Relaxed structures: In2Ga3P5

In In2Ga3P5, a fraction x of the In atoms was replaced by Al. Every composition used one cell of 20 atoms with 4 of these sites, and the atoms and the lattice relaxed.

AlIn3Ga6P10 (P1), relaxed in PBEsol:
20
Lattice="-5.5632 -0.0013 3.9349 5.5636 -0.0016 3.9354 -2.7819 9.8677 1.9638" pbc="T T T"
P 1.328 0.021 1.974
P -1.474 1.84 3.936
P 4.136 1.967 3.933
Al -5.551 3.875 3.931
In 0 3.885 3.934
P -1.262 6.059 3.935
Ga -0.003 8.028 3.933
P -4.131 3.813 5.807
Ga -2.789 1.888 5.904
Ga 2.776 1.869 5.9
In -2.783 5.945 5.909
In 2.781 5.961 5.893
P -4.244 8.006 5.905
P 1.328 8.043 5.895
Ga -2.796 9.861 5.9
P 1.44 3.811 5.994
Ga -0.013 0.052 7.869
P -1.202 5.915 7.867
Ga -0.003 7.958 7.867
P -1.444 9.847 7.861

AlIn3Ga6P10 (P1), relaxed in r2SCAN:
20
Lattice="-5.5827 0.0015 3.9493 5.5807 -0.0016 3.9464 -2.7941 9.9066 1.9744" pbc="T T T"
P 1.331 0.021 1.981
P 4.149 1.978 3.945
Al -5.569 3.892 3.949
In -0.001 3.9 3.947
Ga -0.008 8.061 3.948
P -1.481 1.848 3.95
P -1.266 6.087 3.95
P -4.149 3.829 5.825
Ga -2.802 1.9 5.924
Ga 2.781 1.878 5.92
In -2.793 5.97 5.931
In 2.789 5.985 5.913
P -4.26 8.039 5.929
P 1.329 8.076 5.916
Ga -2.813 9.903 5.923
P 1.44 3.824 6.017
Ga -0.019 0.056 7.894
P -1.205 5.937 7.895
Ga -0.008 7.99 7.894
P -1.455 9.886 7.89

AlInGa3P5 (Cm), relaxed in PBEsol:
{"group": "Cm", "cell": {"a": 6.767, "b": 19.586, "c": 6.767, "beta": 109.42}, "sites": [["Al", "4b", 0.4983, 0.1978, 0.5], ["Ga", "2a", 0.0004, 0.5, 0.4987], ["Ga", "2a", 0.0011, 0, 0.9994], ["Ga", "4b", 0.0008, 0.4047, 0.0001], ["Ga", "4b", 0.4997, 0.4022, 0.4994], ["In", "4b", 0.0014, 0.199, 0.001], ["P", "2a", 0.1262, 0, 0.3707], ["P", "2a", 0.131, 0.5, 0.8718], ["P", "4b", 0.1103, 0.3072, 0.8665], ["P", "4b", 0.1251, 0.4011, 0.3725], ["P", "4b", 0.1277, 0.2, 0.3958], ["P", "4b", 0.1324, 0.0942, 0.8694]]}

AlInGa3P5 (Cm), relaxed in r2SCAN:
{"group": "Cm", "cell": {"a": 6.784, "b": 19.641, "c": 6.786, "beta": 109.41}, "sites": [["Al", "4b", 0.0018, 0.3022, 0.4994], ["Ga", "2a", 0.4988, 0.5, 0.0009], ["Ga", "2a", 0.4994, 0, 0.5014], ["Ga", "4b", 0.0002, 0.0979, 0.5006], ["Ga", "4b", 0.4992, 0.0954, 0.0002], ["In", "4b", 0.4986, 0.3011, 0.9989], ["P", "2a", 0.369, 0, 0.128], ["P", "2a", 0.374, 0.5, 0.6295], ["P", "4b", 0.3676, 0.4059, 0.1307], ["P", "4b", 0.3719, 0.2998, 0.6039], ["P", "4b", 0.3751, 0.099, 0.6276], ["P", "4b", 0.3899, 0.1928, 0.1338]]}

Al3InGa6P10 (P1), relaxed in PBEsol:
20
Lattice="-5.4838 0.0005 3.8831 5.4839 0.001 3.8833 -2.7415 9.7135 1.9434" pbc="T T T"
P 1.352 0.021 1.936
P -1.387 1.921 3.876
P 4.086 1.957 3.891
Al 0.004 3.846 3.879
Al -5.48 3.86 3.888
Ga -5.484 7.805 3.888
Ga 0.003 7.823 3.882
P -1.275 5.837 3.977
Ga -2.742 1.938 5.824
Ga 2.739 1.874 5.827
P 1.322 3.743 5.827
P -4.102 3.885 5.824
Al -2.735 5.835 5.824
In 2.738 5.826 5.827
P -4.114 7.777 5.824
P 1.321 7.903 5.829
Ga -2.746 9.711 5.825
P -1.282 5.835 7.674
Ga -0.006 0.058 7.768
P -1.4 9.696 7.775

Al3InGa6P10 (P1), relaxed in r2SCAN:
20
Lattice="-5.4975 0.0011 3.8905 5.4986 -0.0018 3.8921 -2.7513 9.736 1.9443" pbc="T T T"
P 1.358 0.019 1.94
P -1.388 1.93 3.884
P 4.099 1.963 3.899
Al -5.493 3.869 3.893
Al 0.007 3.853 3.888
Ga -5.502 7.821 3.893
Ga -0.001 7.837 3.888
P -1.281 5.845 3.983
Ga -2.752 1.947 5.835
Ga 2.745 1.878 5.839
P 1.324 3.749 5.84
P -4.117 3.899 5.833
Al -2.736 5.846 5.835
In 2.744 5.838 5.838
P -4.124 7.787 5.834
P 1.322 7.923 5.838
Ga -2.759 9.732 5.834
P -1.287 5.843 7.688
Ga -0.006 0.057 7.784
P -1.405 9.716 7.787

Al2Ga3P5 (Imm2), relaxed in HSE06:
{"group": "Imm2", "cell": {"a": 3.87, "b": 19.337, "c": 5.467}, "sites": [["Al", "4d", 0, 0.3, 0.0002], ["Ga", "2b", 0, 0.5, 0.9999], ["Ga", "4d", 0, 0.0997, 0.0002], ["P", "2a", 0, 0, 0.7496], ["P", "4d", 0, 0.2, 0.7497], ["P", "4d", 0, 0.4, 0.7501]]}

Al2Ga3P5 (Imm2), relaxed in PBEsol:
{"group": "Imm2", "cell": {"a": 3.858, "b": 19.275, "c": 5.448}, "sites": [["Al", "4d", 0, 0.3001, 0.0003], ["Ga", "2b", 0, 0.5, 0.9998], ["Ga", "4d", 0, 0.0994, 0.0002], ["P", "2a", 0, 0, 0.7488], ["P", "4d", 0, 0.1996, 0.7508], ["P", "4d", 0, 0.4003, 0.7494]]}
